Crystal record: CsInVF5 (Imma)

The starting structure is that of CsPdNiF5 (Imma), with Ni replaced by V, and Pd replaced by In.

Method
VASP relaxed the atoms and the lattice in PBE+U, with PBE PAW potentials (F, V_pv, In_d, Cs_sv), a 520 eV cutoff, Gaussian smearing of 0.05 eV, U = 3.25 eV on V d and 5×5×5 k-points along the computed cell's own vectors. r2SCAN was run once at that geometry, with no U, from the same starting spins. The spins are collinear and spin–orbit coupling is left out, so no moment has an orbital part. An atom's moment is the part within a sphere round it, so the atoms' moments needn't add up to the cell's. In a test, such moments on V to Ni lay typically 0.2 to 0.4 μB from measured ordered moments. In a test, a search of spin orders like the one below ended with antiparallel spins for three in four known antiferromagnets, and with parallel ones for seven in eight ferromagnets.

Computing times, on virtual CPUs of a shared Intel Xeon server
Method | k-points | Work | Runs | Total CPU time
PBE+U (VASP) | 5×5×5 | 1 cell of 16 atoms, relaxed | 10 | 21 h
r2SCAN (VASP) | 5×5×5 | 1 cell of 16 atoms, fixed geometry | 1 | 3.7 h
A total includes any relaxation, mostly from another method's geometry, and further runs for band edges, spin states, other properties or references, whose cells and meshes can differ.

The atoms moved far, or the cell changed much in shape, as it relaxed. So its bonds may not be those of the starting structure. The PBE+U formation energy is against the pure elements, each relaxed by the same method but with no U on V. It includes the fitted corrections of Wang et al. (2021) that the Materials Project uses: −0.462 eV for each F and −1.700 eV for each V. In a test on known compounds, such values lay typically 0.05 eV per atom from measured enthalpies, and over 0.18 in one case of ten. It doesn't show whether the crystal is stable against other compounds.

Results
Property | Method and value
Net spin moment of the 16-atom cell | PBE+U gives 0.00 μB, r2SCAN gives 0.00 μB
Formation energy | PBE+U gives −2.896 eV/atom
Volume | PBE+U gives 20.93 Å³ per atom

In PBE+U the state given has antiparallel spins that cancel, and a gap at the computed k-points. Its spins started with sizes of 3 μB on V. The crystal was first relaxed from a start with parallel spins, and one other pattern of signs was then tried at that geometry. That lay 3 meV per atom of V below the first state, so it was relaxed in its turn and is the one given. The first had parallel spins, with a net moment of 4.00 μB for this cell. So small a difference leaves the true order open. The relaxation kept the symmetry of the atoms and their starting spins. Any distortions of under 0.02 Å were then averaged out.

Structure
The crystal is orthorhombic (Imma). Its 16-atom cell in JSON:
{"lattice_angstrom": [[-3.2526, 4.0193, 6.403], [3.2526, -4.0193, 6.403], [3.2526, 4.0193, -6.403]], "species": ["F", "F", "F", "F", "F", "F", "F", "F", "F", "F", "V", "V", "In", "In", "Cs", "Cs"], "fractional": [[0.9382, 0.6809, 0.8261], [0.0618, 0.8879, 0.7427], [0.6452, 0.3191, 0.7573], [0.3548, 0.1121, 0.6739], [0.0618, 0.3191, 0.1739], [0.9382, 0.1121, 0.2573], [0.2885, 0.0385, 0.25], [0.7115, 0.9615, 0.75], [0.6452, 0.8879, 0.3261], [0.3548, 0.6809, 0.2427], [0.5, 0.0, 0.5], [0.0, 0.0, 0.0], [0.0, 0.0, 0.5], [0.0, 0.5, 0.0], [0.3282, 0.5782, 0.75], [0.6718, 0.4218, 0.25]]}

Spin moments in μB, in the same order of atoms:
PBE+U: 0.00 0.00 0.00 0.00 0.00 0.00 0.00 0.00 0.00 0.00 1.90 −1.90 0.00 0.00 0.00 0.00
r2SCAN: 0.00 0.00 0.00 0.00 0.00 0.00 0.00 0.00 0.00 0.00 1.86 −1.86 0.00 0.00 0.00 0.00